Relaxed structures: HgZnTe2

A uniaxial stress strained HgZnTe2 along [110]. Positive strain is tensile. Indices refer to the conventional cell of the ordered crystal (P-4m2). On the cubic axes of the simpler crystal in which Zn and Hg aren't told apart, [110] is of the type <100>. The atoms and the rest of the lattice relaxed, so that the only stress is the imposed one.

HgZnTe2 (P-4m2), -0.75% uniaxial strain along [110], relaxed in PBEsol (VASP):
{"group": "C222", "cell": {"a": 6.233, "b": 6.299, "c": 6.327}, "sites": [["Hg", "2a", 0, 0, 0], ["Te", "4k", 0.25, 0.25, 0.2714], ["Zn", "2c", 0, 0.5, 0.5]]}

HgZnTe2 (P-4m2), -1.5% uniaxial strain along [110], relaxed in PBEsol (VASP):
{"group": "C222", "cell": {"a": 6.186, "b": 6.318, "c": 6.346}, "sites": [["Hg", "2a", 0, 0, 0], ["Te", "4k", 0.25, 0.25, 0.2713], ["Zn", "2c", 0, 0.5, 0.5]]}

HgZnTe2 (P-4m2), -2.25% uniaxial strain along [110], relaxed in PBEsol (VASP):
{"group": "C222", "cell": {"a": 6.139, "b": 6.337, "c": 6.366}, "sites": [["Hg", "2a", 0, 0, 0], ["Te", "4k", 0.25, 0.25, 0.2713], ["Zn", "2c", 0, 0.5, 0.5]]}

HgZnTe2 (P-4m2), -2.25% uniaxial strain along [110], other dimensions held, relaxed in PBEsol (VASP):
{"group": "C222", "cell": {"a": 6.139, "b": 6.281, "c": 6.308}, "sites": [["Hg", "2a", 0, 0, 0], ["Te", "4k", 0.25, 0.25, 0.2716], ["Zn", "2c", 0, 0.5, 0.5]]}
